Relaxed structures: Ga2SeS

Biaxial strain was applied to a sheet of Ga2SeS in its plane. Positive strain is tensile. Only the atoms relaxed in the strained cells.

A sheet of Ga2SeS, relaxed in PBE (VASP):
8
Lattice="-6.4347 0 0 0 -3.7196 0 0 0 17.9014" pbc="T T F"
Se -1.125 -1.86 6.501
S -4.341 0 6.684
Ga -5.392 -1.86 7.727
Ga -2.219 0 7.721
Ga -5.436 -1.86 10.197
Ga -2.175 0 10.191
S -1.123 -1.86 11.234
Se -4.343 0 11.417

A sheet of Ga2SeS, +1% biaxial strain in its plane, relaxed in PBE (VASP):
8
Lattice="-6.4937 0 0 0 -3.7566 0 0 0 17.9014" pbc="T T F"
Se -1.136 -1.878 6.517
S -4.381 0 6.7
Ga -5.44 -1.878 7.728
Ga -2.24 0 7.719
Ga -5.487 -1.878 10.199
Ga -2.193 0 10.191
S -1.134 -1.878 11.219
Se -4.382 0 11.401

A sheet of Ga2SeS, +2% biaxial strain in its plane, relaxed in PBE (VASP):
8
Lattice="-6.558 0 0 0 -3.7938 0 0 0 17.9014" pbc="T T F"
Se -1.148 -1.897 6.534
S -4.423 0 6.715
Ga -5.492 -1.897 7.727
Ga -2.265 0 7.718
Ga -5.544 -1.897 10.2
Ga -2.213 0 10.191
S -1.144 -1.897 11.203
Se -4.426 0 11.384

A sheet of Ga2SeS, +3% biaxial strain in its plane, relaxed in PBE (VASP):
8
Lattice="-6.6223 0 0 0 -3.831 0 0 0 17.9014" pbc="T T F"
Se -1.158 -1.915 6.55
S -4.467 0 6.733
Ga -5.545 -1.915 7.729
Ga -2.288 0 7.715
Ga -5.599 -1.915 10.204
Ga -2.234 0 10.189
S -1.155 -1.915 11.186
Se -4.47 0 11.368
